Relaxed structures: YCl

A second layer was laid on a sheet of YCl, in different stackings. The atoms and the in-plane lattice relaxed, and the threefold axis kept the layers from sliding.

A sheet of YCl, relaxed in PBE+D3(BJ) (GPAW):
4
Lattice="3.6753 0 0 -1.8377 3.1829 0 0 0 19.3382" pbc="T T F"
Cl 1.838 1.061 6.486
Y 0 2.122 8.255
Y 0 0 11.084
Cl 1.838 1.061 12.852

A sheet of YCl, relaxed in vdW-DF2 (SIESTA):
4
Lattice="3.8047 0 0 -1.9023 3.2949 0 0 0 19.3382" pbc="T T F"
Cl 1.902 1.098 6.458
Y 0 2.197 8.244
Y 0 0 11.094
Cl 1.902 1.098 12.88

A sheet of YCl, two layers, parallel, Cl over Cl, relaxed in PBE+D3(BJ) (GPAW):
8
Lattice="3.6724 0 0 -1.8362 3.1804 0 0 0 29.4391" pbc="T T F"
Cl 0 0 6.604
Y 1.836 1.06 8.372
Y 0 2.12 11.199
Cl 0 0 12.963
Cl 0 0 16.476
Y 1.836 1.06 18.24
Y 0 2.12 21.067
Cl 0 0 22.836

A sheet of YCl, two layers, parallel, Cl over Cl, relaxed in vdW-DF2 (SIESTA):
8
Lattice="3.8044 0 0 -1.9022 3.2947 0 0 0 29.4391" pbc="T T F"
Cl 0 0 6.589
Y 1.902 1.098 8.373
Y 0 2.196 11.223
Cl 0 0 13.002
Cl 0 0 16.437
Y 1.902 1.098 18.216
Y 0 2.196 21.067
Cl 0 0 22.851

A sheet of YCl, two layers, parallel, Cl over Y, relaxed in PBE+D3(BJ) (GPAW):
8
Lattice="3.6755 0 0 -1.8378 3.1831 0 0 0 28.7391" pbc="T T F"
Cl 0 0 6.51
Y 1.838 1.061 8.278
Y 0 2.122 11.105
Cl 0 0 12.864
Cl 0 2.122 15.875
Y 0 0 17.634
Y 1.838 1.061 20.461
Cl 0 2.122 22.229

A sheet of YCl, two layers, parallel, Cl over Y, relaxed in vdW-DF2 (SIESTA):
8
Lattice="3.8115 0 0 -1.9057 3.3009 0 0 0 28.7391" pbc="T T F"
Cl 0 0 6.467
Y 1.906 1.1 8.248
Y 0 2.201 11.097
Cl 0 0 12.872
Cl 0 2.201 15.867
Y 0 0 17.642
Y 1.906 1.1 20.491
Cl 0 2.201 22.272

A sheet of YCl, two layers, turned 180°, Cl over Cl, relaxed in PBE+D3(BJ) (GPAW):
8
Lattice="3.6726 0 0 -1.8363 3.1806 0 0 0 29.4391" pbc="T T F"
Cl 0 0 6.605
Y 1.836 1.06 8.374
Y 0 2.12 11.201
Cl 0 0 12.964
Cl 0 0 16.475
Y 0 2.12 18.238
Y 1.836 1.06 21.065
Cl 0 0 22.834

A sheet of YCl, two layers, turned 180°, Cl over Cl, relaxed in vdW-DF2 (SIESTA):
8
Lattice="3.8045 0 0 -1.9022 3.2948 0 0 0 29.4391" pbc="T T F"
Cl 0 0 6.589
Y 1.902 1.098 8.373
Y 0 2.197 11.223
Cl 0 0 13.002
Cl 0 0 16.437
Y 0 2.197 18.216
Y 1.902 1.098 21.066
Cl 0 0 22.85

A sheet of YCl, two layers, turned 180°, Cl over Y, relaxed in PBE+D3(BJ) (GPAW):
8
Lattice="3.6748 0 0 -1.8374 3.1825 0 0 0 28.7391" pbc="T T F"
Cl 0 0 6.507
Y 1.837 1.061 8.275
Y 0 2.122 11.102
Cl 0 0 12.863
Cl 0 2.122 15.876
Y 1.837 1.061 17.637
Y 0 0 20.464
Cl 0 2.122 22.232

A sheet of YCl, two layers, turned 180°, Cl over Y, relaxed in vdW-DF2 (SIESTA):
8
Lattice="3.8121 0 0 -1.906 3.3013 0 0 0 28.7391" pbc="T T F"
Cl 0 0 6.471
Y 1.906 1.1 8.252
Y 0 2.201 11.1
Cl 0 0 12.877
Cl 0 2.201 15.863
Y 1.906 1.1 17.638
Y 0 0 20.487
Cl 0 2.201 22.267
